Relaxed structures: IrAl3

The amount of Co in IrAl3 was varied, by putting it in place of one Al atom (11-fold site) in cells of 72, 32 and 8 atoms. In each cell the atoms and the lattice relaxed.

IrAl3 (P63/mmc), relaxed in r2SCAN+rVV10 (VASP):
{"group": "P6_3/mmc", "cell": {"a": 4.264, "c": 7.731}, "sites": [["Al", "2b", 0, 0, 0.25], ["Al", "4f", "1/3", "2/3", 0.5797], ["Ir", "2c", "1/3", "2/3", 0.25]]}

Co substituting for Al (11-fold site) in IrAl3 (P63/mmc), 1.85% Co, relaxed in r2SCAN (our DFT code):
{"group": "R3m", "cell": {"a": 12.772, "c": 23.295}, "sites": [["Al", "3a", 0, 0, 0.1898], ["Al", "3a", 0, 0, 0.4149], ["Al", "3a", 0, 0, 0.5281], ["Al", "3a", 0, 0, 0.7477], ["Al", "3a", 0, 0, 0.8597], ["Al", "9b", 0.1056, 0.2111, 0.1279], ["Al", "9b", 0.1073, 0.5537, 0.3082], ["Al", "9b", 0.1095, 0.219, 0.8069], ["Al", "9b", 0.1104, 0.5552, 0.1391], ["Al", "9b", 0.1107, 0.2215, 0.3056], ["Al", "9b", 0.1108, 0.2215, 0.9733], ["Al", "9b", 0.1972, 0.0986, 0.0344], ["Al", "9b", 0.2195, 0.1098, 0.2501], ["Al", "9b", 0.2209, 0.4419, 0.0295], ["Al", "9b", 0.2212, 0.1106, 0.5822], ["Al", "9b", 0.2216, 0.4432, 0.3618], ["Al", "9b", 0.222, 0.444, 0.5832], ["Al", "18c", 0.0018, 0.3297, 0.1954], ["Al", "18c", 0.0018, 0.3377, 0.4156], ["Co", "3a", 0, 0, 0.085], ["Ir", "3a", 0, 0, 0.3052], ["Ir", "3a", 0, 0, 0.6381], ["Ir", "3a", 0, 0, 0.9631], ["Ir", "9b", 0.2175, 0.435, 0.81], ["Ir", "9b", 0.2213, 0.4426, 0.1386], ["Ir", "9b", 0.2222, 0.4444, 0.4713], ["Ir", "18c", 0.0009, 0.3324, 0.306]]}

Co substituting for Al (11-fold site) in IrAl3 (P63/mmc), 1.85% Co, relaxed in PBEsol (our DFT code):
{"group": "R3m", "cell": {"a": 12.764, "c": 23.27}, "sites": [["Al", "3a", 0, 0, 0.1899], ["Al", "3a", 0, 0, 0.4144], ["Al", "3a", 0, 0, 0.5281], ["Al", "3a", 0, 0, 0.7476], ["Al", "3a", 0, 0, 0.86], ["Al", "9b", 0.1057, 0.2114, 0.1279], ["Al", "9b", 0.1073, 0.5536, 0.3086], ["Al", "9b", 0.1094, 0.2188, 0.8072], ["Al", "9b", 0.1105, 0.5553, 0.1391], ["Al", "9b", 0.1107, 0.2215, 0.306], ["Al", "9b", 0.1109, 0.2219, 0.9722], ["Al", "9b", 0.1961, 0.0981, 0.0344], ["Al", "9b", 0.2186, 0.1093, 0.2499], ["Al", "9b", 0.2205, 0.4409, 0.0297], ["Al", "9b", 0.2207, 0.1104, 0.5822], ["Al", "9b", 0.2215, 0.443, 0.5828], ["Al", "9b", 0.2216, 0.4433, 0.362], ["Al", "18c", 0.0022, 0.3296, 0.1956], ["Al", "18c", 0.0023, 0.3385, 0.4155], ["Co", "3a", 0, 0, 0.0855], ["Ir", "3a", 0, 0, 0.3047], ["Ir", "3a", 0, 0, 0.6381], ["Ir", "3a", 0, 0, 0.9638], ["Ir", "9b", 0.2175, 0.4351, 0.8098], ["Ir", "9b", 0.221, 0.442, 0.1386], ["Ir", "9b", 0.2222, 0.4444, 0.4714], ["Ir", "18c", 0.0006, 0.3322, 0.306]]}

Co substituting for Al (11-fold site) in IrAl3 (P63/mmc), 1.85% Co, relaxed in r2SCAN-L (VASP):
{"group": "R3m", "cell": {"a": 12.768, "c": 23.309}, "sites": [["Al", "3a", 0, 0, 0.1899], ["Al", "3a", 0, 0, 0.4149], ["Al", "3a", 0, 0, 0.5281], ["Al", "3a", 0, 0, 0.7476], ["Al", "3a", 0, 0, 0.8594], ["Al", "9b", 0.1056, 0.2111, 0.1281], ["Al", "9b", 0.1076, 0.5538, 0.308], ["Al", "9b", 0.1093, 0.2187, 0.8068], ["Al", "9b", 0.1106, 0.5553, 0.1391], ["Al", "9b", 0.1107, 0.2214, 0.9732], ["Al", "9b", 0.1107, 0.2215, 0.3057], ["Al", "9b", 0.1975, 0.0987, 0.0343], ["Al", "9b", 0.2195, 0.1097, 0.2501], ["Al", "9b", 0.2209, 0.4419, 0.0293], ["Al", "9b", 0.2215, 0.1107, 0.5822], ["Al", "9b", 0.2216, 0.4432, 0.3617], ["Al", "9b", 0.2219, 0.4437, 0.5833], ["Al", "18c", 0.0017, 0.3301, 0.1955], ["Al", "18c", 0.0018, 0.3376, 0.4157], ["Co", "3a", 0, 0, 0.085], ["Ir", "3a", 0, 0, 0.305], ["Ir", "3a", 0, 0, 0.638], ["Ir", "3a", 0, 0, 0.9628], ["Ir", "9b", 0.2173, 0.4346, 0.8102], ["Ir", "9b", 0.2211, 0.4422, 0.1385], ["Ir", "9b", 0.2221, 0.4442, 0.4714], ["Ir", "18c", 0.0008, 0.3325, 0.306]]}

Co substituting for Al (11-fold site) in IrAl3 (P63/mmc), 1.85% Co, relaxed in HSE06 (our DFT code):
{"group": "R3m", "cell": {"a": 12.748, "c": 23.251}, "sites": [["Al", "3a", 0, 0, 0.1901], ["Al", "3a", 0, 0, 0.4145], ["Al", "3a", 0, 0, 0.5282], ["Al", "3a", 0, 0, 0.7476], ["Al", "3a", 0, 0, 0.86], ["Al", "9b", 0.1056, 0.2112, 0.1283], ["Al", "9b", 0.107, 0.5535, 0.3086], ["Al", "9b", 0.1094, 0.2188, 0.8072], ["Al", "9b", 0.1102, 0.5551, 0.1389], ["Al", "9b", 0.1107, 0.2214, 0.3058], ["Al", "9b", 0.111, 0.222, 0.972], ["Al", "9b", 0.1942, 0.0971, 0.0348], ["Al", "9b", 0.2189, 0.1094, 0.2498], ["Al", "9b", 0.2205, 0.4411, 0.0296], ["Al", "9b", 0.221, 0.1105, 0.5821], ["Al", "9b", 0.2215, 0.4431, 0.362], ["Al", "9b", 0.2216, 0.4432, 0.583], ["Al", "18c", 0.0019, 0.3386, 0.4153], ["Al", "18c", 0.002, 0.3296, 0.1956], ["Co", "3a", 0, 0, 0.0863], ["Ir", "3a", 0, 0, 0.3049], ["Ir", "3a", 0, 0, 0.6382], ["Ir", "3a", 0, 0, 0.9634], ["Ir", "9b", 0.2174, 0.4348, 0.8098], ["Ir", "9b", 0.2213, 0.4426, 0.1386], ["Ir", "9b", 0.2221, 0.1111, 0.8047], ["Ir", "18c", 0.0009, 0.3323, 0.3059]]}

Co substituting for Al (11-fold site) in IrAl3 (P63/mmc), 4.17% Co, relaxed in r2SCAN (our DFT code):
{"group": "P3m1", "cell": {"a": 8.472, "c": 7.798}, "sites": [["Al", "1a", 0, 0, 0.0994], ["Al", "1b", "1/3", "2/3", 0.23], ["Al", "1b", "1/3", "2/3", 0.7247], ["Al", "1c", "2/3", "1/3", 0.5779], ["Al", "1c", "2/3", "1/3", 0.9189], ["Al", "3d", 0.0125, 0.5063, 0.4224], ["Al", "3d", 0.1474, 0.2948, 0.5643], ["Al", "3d", 0.1683, 0.3366, 0.9142], ["Al", "3d", 0.3206, 0.1603, 0.2807], ["Al", "3d", 0.3327, 0.1664, 0.7508], ["Al", "3d", 0.5036, 0.0071, 0.0823], ["Co", "1a", 0, 0, 0.4134], ["Ir", "1a", 0, 0, 0.7768], ["Ir", "1c", "2/3", "1/3", 0.2536], ["Ir", "3d", 0.1719, 0.3438, 0.238], ["Ir", "3d", 0.501, 0.0021, 0.749]]}

Co substituting for Al (11-fold site) in IrAl3 (P63/mmc), 4.17% Co, relaxed in PBEsol (our DFT code):
{"group": "P3m1", "cell": {"a": 8.467, "c": 7.787}, "sites": [["Al", "1a", 0, 0, 0.0985], ["Al", "1b", "1/3", "2/3", 0.2281], ["Al", "1b", "1/3", "2/3", 0.721], ["Al", "1c", "2/3", "1/3", 0.5768], ["Al", "1c", "2/3", "1/3", 0.9191], ["Al", "3d", 0.0152, 0.5076, 0.4233], ["Al", "3d", 0.1462, 0.2924, 0.564], ["Al", "3d", 0.169, 0.3381, 0.9144], ["Al", "3d", 0.3213, 0.1606, 0.2813], ["Al", "3d", 0.3331, 0.1665, 0.7525], ["Al", "3d", 0.5041, 0.0081, 0.0822], ["Co", "1a", 0, 0, 0.4115], ["Ir", "1a", 0, 0, 0.7759], ["Ir", "1c", "2/3", "1/3", 0.2531], ["Ir", "3d", 0.1718, 0.3436, 0.2383], ["Ir", "3d", 0.501, 0.002, 0.7493]]}

Co substituting for Al (11-fold site) in IrAl3 (P63/mmc), 4.17% Co, relaxed in r2SCAN-L (VASP):
{"group": "P3m1", "cell": {"a": 8.472, "c": 7.803}, "sites": [["Al", "1a", 0, 0, 0.2315], ["Al", "1a", 0, 0, 0.727], ["Al", "1b", "1/3", "2/3", 0.5787], ["Al", "1b", "1/3", "2/3", 0.9195], ["Al", "1c", "2/3", "1/3", 0.1001], ["Al", "3d", 0.1608, 0.3216, 0.4218], ["Al", "3d", 0.17, 0.34, 0.0819], ["Al", "3d", 0.3309, 0.1654, 0.9138], ["Al", "3d", 0.3704, 0.1852, 0.5646], ["Al", "3d", 0.5004, 0.0008, 0.7501], ["Al", "3d", 0.5063, 0.0127, 0.2807], ["Co", "1c", "2/3", "1/3", 0.4145], ["Ir", "1b", "1/3", "2/3", 0.2541], ["Ir", "1c", "2/3", "1/3", 0.7783], ["Ir", "3d", 0.1676, 0.3351, 0.7486], ["Ir", "3d", 0.3228, 0.1614, 0.2374]]}

Co substituting for Al (11-fold site) in IrAl3 (P63/mmc), 4.17% Co, relaxed in HSE06 (our DFT code):
{"group": "P3m1", "cell": {"a": 8.454, "c": 7.792}, "sites": [["Al", "1a", 0, 0, 0.2274], ["Al", "1a", 0, 0, 0.7226], ["Al", "1b", "1/3", "2/3", 0.5771], ["Al", "1b", "1/3", "2/3", 0.9194], ["Al", "1c", "2/3", "1/3", 0.0983], ["Al", "3d", 0.159, 0.3181, 0.424], ["Al", "3d", 0.1706, 0.3412, 0.0824], ["Al", "3d", 0.3286, 0.1643, 0.9143], ["Al", "3d", 0.3776, 0.1888, 0.5627], ["Al", "3d", 0.5001, 0.0002, 0.7536], ["Al", "3d", 0.5062, 0.0125, 0.2804], ["Co", "1c", "2/3", "1/3", 0.4088], ["Ir", "1b", "1/3", "2/3", 0.2536], ["Ir", "1c", "2/3", "1/3", 0.7766], ["Ir", "3d", 0.1679, 0.3358, 0.7495], ["Ir", "3d", 0.3227, 0.1613, 0.2385]]}

Co substituting for Al (11-fold site) in IrAl3 (P63/mmc), 16.7% Co, relaxed in r2SCAN (our DFT code):
8
Lattice="4.1332 0 0 -2.0666 3.5794 0 0 0 7.842" pbc="T T T"
Al 2.067 1.193 0.673
Ir 0 2.386 1.854
Al 0 0 2.309
Al 2.067 1.193 3.55
Co 0 2.386 4.46
Al 0 0 5.39
Ir 2.067 1.193 6.045
Al 0 2.386 7.087

Co substituting for Al (11-fold site) in IrAl3 (P63/mmc), 16.7% Co, relaxed in PBEsol (our DFT code):
8
Lattice="4.1325 0 0 -2.0663 3.5789 0 0 0 7.8339" pbc="T T T"
Al 2.066 1.193 0.672
Ir 0 2.386 1.867
Al 0 0 2.266
Al 2.066 1.193 3.546
Co 0 2.386 4.469
Al 0 0 5.392
Ir 2.066 1.193 6.04
Al 0 2.386 7.085

Co substituting for Al (11-fold site) in IrAl3 (P63/mmc), 16.7% Co, relaxed in r2SCAN-L (VASP):
8
Lattice="4.1308 0 0 -2.0654 3.5774 0 0 0 7.8694" pbc="T T T"
Al 2.065 1.192 0.676
Ir 0 2.385 1.84
Al 0 0 2.36
Al 2.065 1.192 3.563
Co 0 2.385 4.467
Al 0 0 5.39
Ir 2.065 1.192 6.072
Al 0 2.385 7.111

Co substituting for Al (11-fold site) in IrAl3 (P63/mmc), 16.7% Co, relaxed in r2SCAN+rVV10 (VASP):
8
Lattice="4.1257 0 0 -2.0628 3.573 0 0 0 7.8307" pbc="T T T"
Al 2.063 1.191 0.674
Ir 0 2.382 1.849
Al 0 0 2.313
Al 2.063 1.191 3.543
Co 0 2.382 4.451
Al 0 0 5.379
Ir 2.063 1.191 6.037
Al 0 2.382 7.077

Co substituting for Al (11-fold site) in IrAl3 (P63/mmc), 16.7% Co, relaxed in HSE06 (our DFT code):
8
Lattice="4.1105 0 0 -2.0553 3.5598 0 0 0 7.9135" pbc="T T T"
Al 2.055 1.187 0.652
Ir 0 2.373 1.873
Al 0 0 2.302
Al 2.055 1.187 3.605
Co 0 2.373 4.48
Al 0 0 5.499
Ir 2.055 1.187 6.091
Al 0 2.373 7.152
